Relaxed structures from a DFT study of As on Ga's site in Ga2O3 (C2/m)

They can include metastable forms and reference structures, such as a clean host or a free molecule. Learned potentials proposed many of the starting structures, and made any amorphous part.

A periodic cell (AsGa63O96, charge +1, atomic moments summing to 0.9 μB), relaxed in r2SCAN:
160
Lattice="0 -12.1589 0 10.8679 0 5.6456 -2.7772 -6.0795 11.2817" pbc="T T T"
O -0.3 -10.632 1.375
O -0.297 -7.595 1.377
O -0.297 -4.557 1.377
O -0.301 -1.522 1.375
Ga 0.66 -12.157 1.692
Ga 0.696 -9.112 1.666
Ga 0.7 -6.075 1.665
Ga 0.696 -3.04 1.666
O 3.599 -10.692 2.203
O 3.563 -7.609 2.206
O 3.563 -4.55 2.206
O 3.598 -1.466 2.203
O 1.196 -12.158 3.441
O 1.198 -9.127 3.432
O 1.187 -6.078 3.436
O 1.198 -3.029 3.433
Ga 4.051 -10.642 4.03
Ga 4.038 -7.598 3.983
Ga 4.038 -4.563 3.982
Ga 4.051 -1.516 4.03
O 5.047 -12.158 4.259
O 5.035 -9.122 4.251
O 5.035 -6.08 4.265
O 5.035 -3.037 4.251
Ga 0.812 -13.677 4.601
Ga 6.957 -12.159 4.614
Ga 0.812 -10.638 4.6
Ga 6.948 -9.114 4.607
Ga 0.823 -7.6 4.593
Ga 6.946 -6.08 4.599
Ga 0.822 -4.557 4.593
Ga 6.948 -3.046 4.607
O 2.701 -13.673 5.294
O 8.833 -12.159 5.3
O 2.701 -10.641 5.294
O 8.83 -9.118 5.298
O 2.708 -7.6 5.29
O 8.829 -6.079 5.296
O 2.708 -4.555 5.29
O 8.829 -3.04 5.298
O 0.644 -12.157 5.996
O 6.768 -10.638 5.999
O 0.65 -9.12 5.991
O 6.771 -7.599 5.996
O 0.653 -6.078 5.996
O 6.771 -4.559 5.996
O 0.649 -3.036 5.992
O 6.768 -1.519 5.999
Ga 2.525 -12.157 6.702
Ga 8.654 -10.635 6.698
Ga 2.532 -9.115 6.691
Ga 8.66 -7.596 6.696
Ga 2.537 -6.077 6.679
Ga 8.66 -4.561 6.697
Ga 2.532 -3.039 6.69
Ga 8.653 -1.522 6.699
O -1.689 -13.676 7.017
O 4.439 -12.154 7.012
O -1.689 -10.634 7.017
O 4.441 -9.116 7.017
O -1.676 -7.591 7.032
O 4.44 -6.075 7.029
O -1.676 -4.561 7.032
O 4.441 -3.034 7.017
Ga -0.687 -15.191 7.298
Ga 5.438 -13.672 7.314
Ga -0.694 -12.154 7.303
Ga 5.438 -10.635 7.314
Ga -0.687 -9.118 7.297
Ga 5.441 -7.595 7.306
Ga -0.669 -6.075 7.314
Ga 5.441 -4.553 7.306
O 2.17 -7.593 7.845
O 2.17 -4.561 7.845
O 2.171 -13.68 7.851
O 8.304 -12.158 7.853
O 2.171 -10.634 7.85
O 8.296 -9.116 7.854
O 8.301 -6.079 7.855
O 8.296 -3.041 7.854
O -0.211 -15.189 9.075
O 5.92 -13.677 9.084
O -0.212 -12.158 9.075
O 5.92 -10.641 9.084
O -0.211 -9.128 9.073
O 5.906 -7.598 9.083
O -0.211 -6.079 9.105
O 5.906 -4.56 9.084
Ga 2.656 -13.678 9.619
Ga 8.769 -12.162 9.629
Ga 2.656 -10.643 9.619
Ga 8.779 -9.122 9.625
Ga 2.676 -7.607 9.601
Ga 8.788 -6.083 9.626
Ga 2.677 -4.554 9.6
Ga 8.779 -3.043 9.625
O 3.654 -15.194 9.918
O 9.777 -13.678 9.907
O 3.65 -12.16 9.911
O 9.778 -10.644 9.907
O 3.653 -9.126 9.918
O 9.784 -7.605 9.912
O 9.783 -4.559 9.912
O 3.637 -6.08 9.953
Ga -0.586 -16.695 10.216
Ga 5.566 -15.195 10.241
Ga -0.577 -13.671 10.232
Ga 5.559 -12.16 10.244
Ga -0.576 -10.646 10.231
Ga 5.565 -9.123 10.24
Ga -0.585 -7.623 10.215
Ga 5.565 -6.08 10.24
O 1.32 -16.663 10.91
O 7.447 -15.202 10.938
O 1.316 -13.67 10.927
O 7.44 -12.159 10.941
O 1.316 -10.647 10.927
O 7.447 -9.117 10.937
O 1.319 -7.656 10.91
O 7.451 -6.08 10.935
O -0.73 -15.21 11.648
O 5.384 -13.682 11.643
O -0.74 -12.158 11.637
O 5.384 -10.637 11.643
O -0.731 -9.107 11.648
O 5.391 -7.596 11.641
O 5.391 -4.563 11.641
O -0.73 -6.078 11.682
Ga 1.16 -15.157 12.299
Ga 7.27 -13.679 12.339
Ga 1.142 -12.158 12.331
Ga 7.27 -10.638 12.339
Ga 1.159 -9.16 12.298
Ga 7.286 -7.598 12.334
Ga 7.286 -4.562 12.334
As 1.164 -6.078 12.362
O 3.052 -15.205 12.67
O 3.047 -12.158 12.662
O 3.051 -9.112 12.67
O 3.07 -6.079 12.723
Ga 4.053 -10.642 12.95
Ga 4.095 -16.693 12.966
Ga 4.052 -13.673 12.95
Ga 4.095 -7.626 12.966
O 6.91 -15.205 13.495
O 6.91 -12.159 13.498
O 6.91 -9.113 13.495
O 6.911 -6.08 13.494
O 4.535 -16.718 14.736
O 4.524 -13.681 14.722
O 4.524 -10.637 14.722
O 4.534 -7.6 14.736
Ga 7.382 -15.202 15.269
Ga 7.387 -12.162 15.27
Ga 7.383 -9.123 15.269
Ga 7.382 -6.083 15.267
O 8.385 -16.723 15.565
O 8.386 -13.684 15.558
O 8.387 -10.639 15.558
O 8.385 -7.6 15.565

A periodic cell (AsGa31O48, charge +2), relaxed in HSE06:
80
Lattice="7.5168 1.5199 -5.6385 -6.1282 7.5993 -0.0024 4.7396 7.5993 5.6432" pbc="T T T"
O 3.457 6.121 -5.282
Ga 5.307 3.027 -4.6
Ga 5.32 6.028 -4.613
O 7.223 3.029 -4.274
O 1.101 7.606 -4.27
Ga 8.207 4.549 -3.98
Ga 2.09 6.084 -3.986
Ga 2.06 9.119 -3.931
O 5.039 7.731 -3.495
O 4.951 1.51 -3.434
O 4.957 4.562 -3.443
O 2.576 3.039 -2.194
O 2.578 6.092 -2.214
O 8.651 7.604 -2.219
O 2.569 9.126 -2.186
O 2.554 12.15 -2.214
Ga 5.417 4.553 -1.667
Ga -0.65 6.09 -1.691
Ga -0.665 9.097 -1.689
Ga 5.444 7.614 -1.627
Ga 5.436 10.621 -1.623
O 0.292 4.56 -1.361
O 6.402 6.081 -1.422
O 0.317 7.598 -1.363
O 6.43 9.119 -1.384
O 0.267 10.63 -1.363
O 6.407 12.152 -1.415
Ga 2.166 1.545 -1.076
Ga 2.209 4.577 -1.059
Ga 8.32 6.075 -1.05
Ga 2.223 7.602 -1.039
Ga 8.335 9.112 -1.035
Ga 2.191 10.645 -1.035
O 4.085 4.547 -0.352
O 4.096 7.599 -0.359
O 10.21 9.118 -0.356
O 4.086 10.635 -0.362
O 4.078 13.679 -0.357
O -2.005 6.212 -0.309
O -2.009 8.975 -0.302
O 2.065 2.996 0.371
O 2.026 6.082 0.364
O 8.154 7.594 0.358
O 2.022 9.107 0.369
O 8.164 10.651 0.35
O 2.028 12.153 0.351
O -3.984 7.597 0.466
As -2.198 7.592 0.999
Ga -2.203 10.687 1.043
Ga 3.926 12.162 1.046
Ga 3.919 15.192 1.035
Ga 3.928 6.089 1.062
Ga 3.93 9.123 1.06
O -0.395 7.595 1.329
O -0.307 4.552 1.354
O 5.837 6.077 1.385
O 5.844 9.124 1.39
O -0.317 10.638 1.375
O 5.847 12.165 1.372
Ga 0.695 6.055 1.656
Ga 6.826 7.6 1.673
Ga 0.692 9.136 1.653
Ga 6.834 10.644 1.664
Ga 0.699 12.159 1.656
O -2.477 8.976 2.144
O 3.559 4.555 2.212
O 3.576 7.602 2.206
O 3.577 10.643 2.201
O 3.567 13.681 2.211
O 1.139 9.099 3.417
O 1.177 12.155 3.437
O 1.13 15.197 3.474
Ga 4.024 7.599 3.978
Ga 4.039 10.641 3.969
Ga -2.105 12.161 3.987
O 5.019 9.116 4.291
O -1.11 13.68 4.287
Ga 0.807 10.619 4.576
Ga 0.778 13.649 4.558
O 2.696 10.651 5.27

A periodic cell (AsGa31O48, charge +1, net moment 1 μB), relaxed in HSE06:
80
Lattice="7.5168 1.5199 -5.6385 -6.1282 7.5993 -0.0024 4.7396 7.5993 5.6432" pbc="T T T"
O 3.431 6.077 -5.283
Ga 5.329 6.023 -4.661
Ga 5.305 3.024 -4.606
O 7.215 3.038 -4.278
O 1.088 7.588 -4.28
Ga 8.209 4.551 -3.986
Ga 2.079 6.07 -3.995
Ga 2.039 9.112 -3.96
O 4.97 4.567 -3.456
O 4.973 1.51 -3.448
O 5.004 7.673 -3.444
O 2.54 3.051 -2.222
O 2.542 6.092 -2.219
O 8.679 7.582 -2.203
O 2.535 9.113 -2.203
O 2.556 12.147 -2.219
Ga 5.43 4.557 -1.684
Ga -0.68 6.064 -1.685
Ga -0.685 9.124 -1.684
Ga 5.449 7.597 -1.609
Ga 5.446 10.62 -1.611
O 0.301 4.549 -1.375
O 6.422 6.074 -1.399
O 6.435 9.109 -1.366
O 0.292 10.644 -1.385
O 6.414 12.144 -1.397
O 0.271 7.595 -1.346
Ga 2.197 1.544 -1.078
Ga 2.205 4.57 -1.069
Ga 2.199 10.638 -1.052
Ga 8.339 6.062 -1.049
Ga 2.193 7.598 -1.047
Ga 8.35 9.102 -1.045
O 4.09 4.574 -0.381
O -2.044 5.987 -0.401
O 4.084 7.597 -0.363
O 10.221 9.108 -0.365
O -2.045 9.194 -0.397
O 4.084 10.623 -0.364
O 4.09 13.665 -0.37
O 2.035 12.147 0.348
O 2.045 3.027 0.365
O 2.039 6.077 0.356
O -4.071 7.59 0.417
O 8.164 7.588 0.361
O 2.036 9.109 0.36
O 8.166 10.634 0.352
Ga 3.929 6.083 1.048
Ga -2.192 10.68 0.982
Ga 3.923 12.153 1.044
Ga 3.918 15.183 1.034
As -2.21 7.589 1.093
Ga 3.926 9.112 1.057
O -0.298 4.556 1.366
O 5.84 6.077 1.362
O -0.293 7.587 1.425
O 5.841 9.109 1.37
O -0.303 10.622 1.36
O 5.835 12.152 1.352
Ga 6.823 10.635 1.647
Ga 0.687 12.149 1.638
Ga 0.725 6.048 1.666
Ga 6.832 7.593 1.671
Ga 0.72 9.13 1.664
O 3.59 4.542 2.191
O 3.589 7.591 2.207
O -2.513 9.025 2.193
O 3.586 10.633 2.199
O 3.581 13.67 2.196
O 1.157 9.103 3.432
O 1.137 12.129 3.414
O 1.146 15.19 3.457
Ga 4.048 7.589 3.98
Ga 4.053 10.63 3.968
Ga -2.092 12.149 3.969
O 5.037 9.108 4.278
O -1.097 13.665 4.269
Ga 0.812 10.618 4.579
Ga 0.806 13.637 4.559
O 2.704 10.618 5.259

A periodic cell (AsGa31O48), relaxed in HSE06:
80
Lattice="7.5168 1.5199 -5.6385 -6.1282 7.5993 -0.0024 4.7396 7.5993 5.6432" pbc="T T T"
O 3.409 6.049 -5.266
Ga 5.333 6.039 -4.656
Ga 5.305 3.033 -4.606
O 7.206 3.049 -4.269
O 1.071 7.576 -4.273
Ga 8.206 4.555 -3.982
Ga 2.062 6.061 -3.99
Ga 2.031 9.11 -4.001
O 4.986 1.514 -3.457
O 4.975 4.571 -3.449
O 5.009 7.631 -3.411
O 2.496 3.058 -2.23
O 2.516 6.091 -2.215
O 8.717 7.567 -2.172
O 2.516 9.1 -2.226
O 2.567 12.144 -2.217
Ga 5.439 4.56 -1.68
Ga -0.704 6.049 -1.683
Ga -0.696 9.144 -1.686
Ga 5.457 7.587 -1.604
Ga 5.453 10.625 -1.609
O 0.301 4.545 -1.382
O 6.439 6.07 -1.376
O 6.44 9.107 -1.357
O 0.314 10.652 -1.395
O 6.415 12.147 -1.373
O 0.234 7.595 -1.324
Ga 2.198 1.528 -1.06
Ga 2.198 4.559 -1.062
Ga 2.172 7.596 -1.054
Ga 2.208 10.627 -1.068
Ga 8.349 6.054 -1.039
Ga 8.356 9.107 -1.043
O -2.074 5.814 -0.484
O -2.067 9.368 -0.487
O 4.096 4.607 -0.389
O 4.083 7.601 -0.367
O 10.227 9.105 -0.362
O 4.085 10.619 -0.364
O 4.096 13.653 -0.372
O -4.192 7.589 0.316
O 2.048 9.118 0.347
O 2.028 3.053 0.371
O 2.048 6.075 0.351
O 8.169 7.59 0.367
O 8.159 10.623 0.365
O 2.037 12.148 0.352
Ga 3.934 6.083 1.029
Ga 3.926 9.107 1.05
Ga -2.186 10.667 0.967
Ga 3.916 12.15 1.043
Ga 3.918 15.182 1.036
As -2.137 7.591 1.122
O -0.283 4.569 1.386
O 5.841 6.085 1.353
O 5.834 9.101 1.359
O -0.285 10.614 1.353
O 5.818 12.143 1.35
O -0.179 7.592 1.526
Ga 6.809 10.631 1.647
Ga 0.679 12.151 1.636
Ga 0.769 6.043 1.694
Ga 6.837 7.593 1.671
Ga 0.765 9.144 1.69
O 3.601 4.542 2.177
O 3.578 7.589 2.202
O -2.51 9.069 2.223
O 3.572 10.629 2.198
O 3.58 13.667 2.188
O 1.091 12.128 3.41
O 1.175 15.193 3.439
O 1.184 9.126 3.465
Ga 4.051 7.59 3.978
Ga 4.043 10.633 3.973
Ga -2.089 12.144 3.957
O -1.107 13.66 4.245
O 5.028 9.115 4.25
Ga 0.811 10.638 4.6
Ga 0.806 13.657 4.579
O 2.704 10.593 5.273

A periodic cell (AsGa31O48, charge +2), relaxed in DD-RSH-CAM:
80
Lattice="7.5168 1.5199 -5.6385 -6.1282 7.5993 -0.0024 4.7396 7.5993 5.6432" pbc="T T T"
O 3.465 6.126 -5.274
Ga 5.315 3.023 -4.605
Ga 5.323 6.018 -4.621
O 7.235 3.026 -4.284
O 1.114 7.608 -4.282
Ga 8.202 4.549 -3.981
Ga 2.088 6.086 -3.987
Ga 2.065 9.118 -3.927
O 5.072 7.74 -3.512
O 4.997 1.51 -3.434
O 4.997 4.558 -3.446
O 2.535 3.041 -2.193
O 2.536 6.091 -2.207
O 8.607 7.605 -2.218
O 2.525 9.13 -2.175
O 2.506 12.153 -2.208
Ga 5.422 4.554 -1.665
Ga -0.643 6.095 -1.683
Ga -0.656 9.096 -1.681
Ga 5.445 7.619 -1.634
Ga 5.441 10.616 -1.63
O 0.285 4.563 -1.35
O 6.39 6.086 -1.411
O 0.317 7.598 -1.355
O 6.424 9.118 -1.366
O 0.26 10.631 -1.351
O 6.4 12.147 -1.406
Ga 2.159 1.548 -1.075
Ga 2.203 4.578 -1.055
Ga 8.313 6.078 -1.044
Ga 2.219 7.603 -1.031
Ga 8.331 9.11 -1.031
Ga 2.186 10.649 -1.024
O 4.076 4.544 -0.365
O 4.09 7.6 -0.371
O 10.205 9.118 -0.367
O 4.082 10.634 -0.375
O 4.072 13.68 -0.366
O -2.01 6.232 -0.306
O -2.015 8.958 -0.304
O 2.072 2.989 0.381
O 2.031 6.083 0.376
O 8.161 7.594 0.37
O 2.026 9.105 0.384
O 8.174 10.651 0.361
O 2.033 12.154 0.363
O -3.961 7.596 0.486
As -2.186 7.598 0.992
Ga -2.199 10.694 1.037
Ga 3.933 12.162 1.04
Ga 3.926 15.193 1.031
Ga 3.932 6.089 1.058
Ga 3.934 9.124 1.058
O -0.307 4.549 1.344
O -0.394 7.591 1.311
O 5.841 6.079 1.372
O 5.85 9.123 1.378
O -0.316 10.64 1.365
O 5.856 12.168 1.358
Ga 0.678 9.135 1.648
Ga 0.683 6.051 1.651
Ga 6.82 7.6 1.673
Ga 6.828 10.644 1.659
Ga 0.69 12.159 1.653
O -2.448 8.971 2.132
O 3.597 4.555 2.212
O 3.62 7.601 2.203
O 3.621 10.646 2.197
O 3.614 13.682 2.208
O 1.097 9.095 3.416
O 1.136 12.15 3.439
O 1.087 15.195 3.481
Ga 4.033 7.599 3.98
Ga 4.047 10.642 3.969
Ga -2.1 12.157 3.989
O 5.015 9.116 4.301
O -1.117 13.677 4.296
Ga 0.804 10.613 4.578
Ga 0.77 13.643 4.56
O 2.692 10.654 5.256

A periodic cell (AsGa31O48, charge +1, net moment 1 μB), relaxed in DD-RSH-CAM:
80
Lattice="7.5168 1.5199 -5.6385 -6.1282 7.5993 -0.0024 4.7396 7.5993 5.6432" pbc="T T T"
O 3.435 6.066 -5.276
Ga 5.34 6.008 -4.7
Ga 5.315 3.019 -4.614
O 7.225 3.038 -4.286
O 1.098 7.591 -4.289
Ga 8.204 4.554 -3.987
Ga 2.074 6.071 -3.998
Ga 2.036 9.113 -3.954
O 5.016 1.511 -3.452
O 5.009 4.568 -3.472
O 5.031 7.692 -3.438
O 2.497 3.062 -2.226
O 2.497 6.1 -2.215
O 8.646 7.582 -2.196
O 2.49 9.114 -2.19
O 2.522 12.148 -2.215
Ga 5.437 4.563 -1.695
Ga -0.683 6.061 -1.681
Ga -0.685 9.131 -1.68
Ga 5.455 7.599 -1.594
Ga 5.451 10.616 -1.598
O 0.297 4.548 -1.37
O 6.416 6.078 -1.396
O 0.289 10.65 -1.382
O 6.405 12.139 -1.397
O 0.253 7.596 -1.329
O 6.432 9.108 -1.348
Ga 2.207 1.554 -1.077
Ga 2.195 4.578 -1.07
Ga 8.336 6.063 -1.045
Ga 2.179 7.601 -1.034
Ga 8.35 9.1 -1.038
Ga 2.191 10.641 -1.043
O 4.082 4.591 -0.405
O -2.06 5.931 -0.431
O 4.075 7.601 -0.372
O 10.219 9.104 -0.379
O -2.06 9.249 -0.428
O 4.075 10.622 -0.374
O 4.086 13.664 -0.384
O 2.047 3.037 0.376
O 2.039 6.084 0.372
O 8.175 7.586 0.376
O 2.036 9.107 0.379
O 8.174 10.632 0.361
O 2.041 12.148 0.36
O -4.038 7.589 0.461
Ga -2.183 10.696 0.941
Ga 3.932 6.088 1.041
Ga 3.929 12.153 1.039
Ga 3.929 15.184 1.031
As -2.219 7.588 1.147
Ga 3.928 9.112 1.054
O -0.305 10.62 1.348
O 5.841 12.153 1.337
O -0.297 4.557 1.361
O 5.847 6.08 1.352
O -0.302 7.585 1.442
O 5.847 9.107 1.365
Ga 6.817 10.636 1.639
Ga 0.677 12.146 1.631
Ga 0.714 6.048 1.67
Ga 6.831 7.593 1.675
Ga 0.705 9.128 1.665
O 3.631 4.543 2.178
O 3.629 7.592 2.207
O -2.486 9.005 2.199
O 3.627 10.631 2.197
O 3.624 13.67 2.19
O 1.12 9.098 3.434
O 1.093 12.116 3.409
O 1.119 15.187 3.468
Ga 4.063 7.586 3.985
Ga 4.068 10.624 3.969
Ga -2.085 12.147 3.963
O 5.044 9.104 4.287
O -1.094 13.66 4.275
Ga 0.805 10.608 4.577
Ga 0.812 13.623 4.559
O 2.7 10.602 5.239

A periodic cell (AsGa31O48), relaxed in DD-RSH-CAM:
80
Lattice="7.5168 1.5199 -5.6385 -6.1282 7.5993 -0.0024 4.7396 7.5993 5.6432" pbc="T T T"
O 3.412 6.046 -5.249
Ga 5.343 6.032 -4.695
Ga 5.312 3.035 -4.614
O 7.209 3.053 -4.272
O 1.073 7.574 -4.273
Ga 8.2 4.556 -3.98
Ga 2.052 6.059 -3.99
Ga 2.028 9.11 -4.014
O 5.024 1.517 -3.466
O 5.011 4.584 -3.463
O 5.075 7.682 -3.406
O 2.445 3.059 -2.225
O 2.47 6.094 -2.209
O 8.69 7.564 -2.163
O 2.465 9.1 -2.223
O 2.538 12.144 -2.212
Ga 5.441 4.563 -1.689
Ga -0.707 6.05 -1.686
Ga -0.695 9.149 -1.691
Ga 5.469 7.589 -1.585
Ga 5.461 10.618 -1.591
O 0.292 4.545 -1.377
O 6.436 6.07 -1.38
O 0.309 10.66 -1.396
O 6.404 12.142 -1.373
O 0.214 7.597 -1.296
O 6.443 9.105 -1.327
Ga 2.184 4.558 -1.065
Ga 2.159 7.597 -1.051
Ga 2.197 10.628 -1.066
Ga 2.2 1.516 -1.047
Ga 8.347 6.051 -1.03
Ga 8.357 9.108 -1.032
O -2.085 5.764 -0.523
O -2.075 9.421 -0.528
O 4.087 4.625 -0.407
O 4.074 7.604 -0.378
O 10.222 9.104 -0.377
O 4.073 10.612 -0.376
O 4.091 13.648 -0.385
O -4.216 7.588 0.304
O 2.034 3.057 0.39
O 2.048 6.082 0.364
O 8.18 7.588 0.379
O 2.046 9.111 0.363
O 8.164 10.625 0.379
O 2.039 12.147 0.364
Ga -2.176 10.677 0.929
Ga 3.939 6.085 1.022
Ga 3.929 9.106 1.046
Ga 3.919 12.15 1.038
Ga 3.926 15.186 1.031
As -2.068 7.589 1.162
O 5.848 6.088 1.34
O -0.284 10.613 1.342
O 5.821 12.14 1.339
O -0.281 4.572 1.382
O 5.838 9.098 1.357
O -0.184 7.59 1.582
Ga 6.802 10.628 1.649
Ga 0.669 12.153 1.639
Ga 0.774 6.034 1.701
Ga 6.838 7.595 1.671
Ga 0.765 9.153 1.698
O 3.642 4.533 2.162
O 3.608 7.587 2.195
O -2.444 9.016 2.23
O 3.603 10.628 2.192
O 3.62 13.668 2.18
O 1.033 12.126 3.416
O 1.152 15.19 3.438
O 1.149 9.129 3.473
Ga 4.057 7.588 3.977
Ga 4.051 10.63 3.969
Ga -2.086 12.141 3.95
O 5.024 9.113 4.247
O -1.115 13.656 4.245
Ga 0.8 10.641 4.606
Ga 0.804 13.669 4.595
O 2.7 10.582 5.26
